Hexagonal La3PdAl3Si2 from first principles

The starting structure is a calculated one from the Alexandria database (agm002248886).

Method
We optimised the atoms and lattice with plane-wave r2SCAN in our DFT code, keeping the symmetry. For comparison we relaxed it with the hybrid HSE06 (our DFT code) and PBEsol (our DFT code).

Computing times, on virtual CPUs of a shared AMD EPYC server
Method | k-points | One run
r2SCAN (our DFT code) | 5×5×7 | 41 s on 1 CPU
PBEsol (our DFT code) | 5×5×7 | 25 s on 1 CPU
MS1 (VASP) | 5×5×7 | not given
LAK (VASP) | 5×5×7 | not given
HSE03 (our DFT code) | 5×5×7 | 64 s on 4 CPUs
HSE06 (our DFT code) | 5×5×7 | 66 s on 4 CPUs
PBEsol+DMFT (w2dynamics) | 8×6×6 | not given
One run is the wall time to compute the 9-atom cell from scratch, at fixed geometry with those k-points, plus any analysis of its bands, orbitals and charges, which differs between methods. DMFT's k-points and times are for primitive cells, which can have fewer atoms, and one run covers its bands and all the iterations of its loop.

The resistivity is only the part that phonons cause in a perfect, ordered crystal, by the Boltzmann equation with harmonic phonons and no thermal expansion. In tests, half of 74 compounds measured 1.1 to 2 times r2SCAN's value, or 1.2 to 2.1 times PBEsol's, in part from their defects. A quarter measured more, carbides often several times as much, and a few about a third less than was computed. With a mean free path under about 3 nm a real metal's resistivity begins to saturate. That is left out, and may be why PBEsol puts titanium's and vanadium's about 25% high. Vanadium's is 60% high in r2SCAN, which makes its coupling too strong. The mean over directions is the inverse of the mean conductivity, and is near a polycrystal's value. HSE06 tends to make a metal's bands too wide and its moments too large, so a GGA is often nearer to measurement.

Structure
The crystal is hexagonal, P-62m (No. 189), with a = 7.217 Å, c = 4.452 Å. Its sites are Al 3g (0, 0.7730, 1/2); Si 2d (1/3, 2/3, 1/2); Pd 1a (0, 0, 0); La 3f (0, 0.4153, 0).

Stability
At 0 K, r2SCAN finds no imaginary vibration in a supercell of 108 atoms.

Properties
Property | Method and value
Formation energy (eV/atom) | r2SCAN gives −0.731, HSE06 gives −0.799, PBEsol gives −0.715
Volume per atom (Å³) | r2SCAN gives 22.31, HSE06 gives 22.08, PBEsol gives 21.50
Resistivity from phonons at 300 K (mean over directions), in μΩ cm | r2SCAN gives 123, PBEsol gives 93
Bulk modulus (GPa) | PBEsol gives 82

It has no band gap in r2SCAN. It has none in HSE03 or HSE06 either. Dynamical mean-field theory (PBEsol+DMFT in w2dynamics; U = 5.1 eV and J = 0.7 eV on Pd d; no 4f states) describes the paramagnet at 600 K. Such results depend on U and J. The paramagnet is a Fermi liquid. It has a mass enhancement of 1.0 and no large unscreened d moment.